Relaxed structures: SrYPt2Zn2

In SrYPt2Zn2, every Y atom was replaced by La or Nd. Each began in the structure of SrYPt2Zn2, and the atoms and the lattice relaxed within its symmetry.

SrYPt2Zn2 (P-3m1), relaxed in PBEsol (our DFT code):
{"group": "P-3m1", "cell": {"a": 4.396, "c": 7.574}, "sites": [["Pt", "2d", "1/3", "2/3", 0.2928], ["Sr", "1a", 0, 0, 0], ["Y", "1b", 0, 0, 0.5], ["Zn", "2d", "1/3", "2/3", 0.7148]]}

SrYPt2Zn2 (P-3m1), relaxed in BEEF-vdW (VASP):
{"group": "P-3m1", "cell": {"a": 4.502, "c": 7.72}, "sites": [["Pt", "2d", "1/3", "2/3", 0.2931], ["Sr", "1a", 0, 0, 0], ["Y", "1b", 0, 0, 0.5], ["Zn", "2d", "1/3", "2/3", 0.7149]]}

SrYPt2Zn2 (P-3m1), relaxed in LDA (Quantum ESPRESSO):
{"group": "P-3m1", "cell": {"a": 4.346, "c": 7.452}, "sites": [["Pt", "2d", "1/3", "2/3", 0.2911], ["Sr", "1a", 0, 0, 0], ["Y", "1b", 0, 0, 0.5], ["Zn", "2d", "1/3", "2/3", 0.7163]]}

SrYPt2Zn2 (P-3m1), relaxed in revTPSS (VASP):
{"group": "P-3m1", "cell": {"a": 4.415, "c": 7.512}, "sites": [["Pt", "2d", "1/3", "2/3", 0.2949], ["Sr", "1a", 0, 0, 0], ["Y", "1b", 0, 0, 0.5], ["Zn", "2d", "1/3", "2/3", 0.7112]]}

SrYPt2Zn2 (P-3m1), relaxed in HSE06 (our DFT code):
{"group": "P-3m1", "cell": {"a": 4.403, "c": 7.956}, "sites": [["Pt", "2d", "1/3", "2/3", 0.291], ["Sr", "1a", 0, 0, 0], ["Y", "1b", 0, 0, 0.5], ["Zn", "2d", "1/3", "2/3", 0.7185]]}

SrLaPt2Zn2 (P-3m1), relaxed in BEEF-vdW (VASP):
{"group": "P-3m1", "cell": {"a": 4.525, "c": 8.109}, "sites": [["La", "1b", 0, 0, 0.5], ["Pt", "2d", "1/3", "2/3", 0.2753], ["Sr", "1a", 0, 0, 0], ["Zn", "2d", "1/3", "2/3", 0.7411]]}

SrLaPt2Zn2 (P-3m1), relaxed in LDA (Quantum ESPRESSO):
{"group": "P-3m1", "cell": {"a": 4.353, "c": 7.844}, "sites": [["La", "1b", 0, 0, 0.5], ["Pt", "2d", "1/3", "2/3", 0.273], ["Sr", "1a", 0, 0, 0], ["Zn", "2d", "1/3", "2/3", 0.7449]]}

SrLaPt2Zn2 (P-3m1), relaxed in revTPSS (VASP):
{"group": "P-3m1", "cell": {"a": 4.416, "c": 7.906}, "sites": [["La", "1b", 0, 0, 0.5], ["Pt", "2d", "1/3", "2/3", 0.2752], ["Sr", "1a", 0, 0, 0], ["Zn", "2d", "1/3", "2/3", 0.7404]]}

SrLaPt2Zn2 (P-3m1), relaxed in HSE06 (our DFT code):
{"group": "P-3m1", "cell": {"a": 4.437, "c": 8.261}, "sites": [["La", "1b", 0, 0, 0.5], ["Pt", "2d", "1/3", "2/3", 0.2753], ["Sr", "1a", 0, 0, 0], ["Zn", "2d", "1/3", "2/3", 0.7417]]}
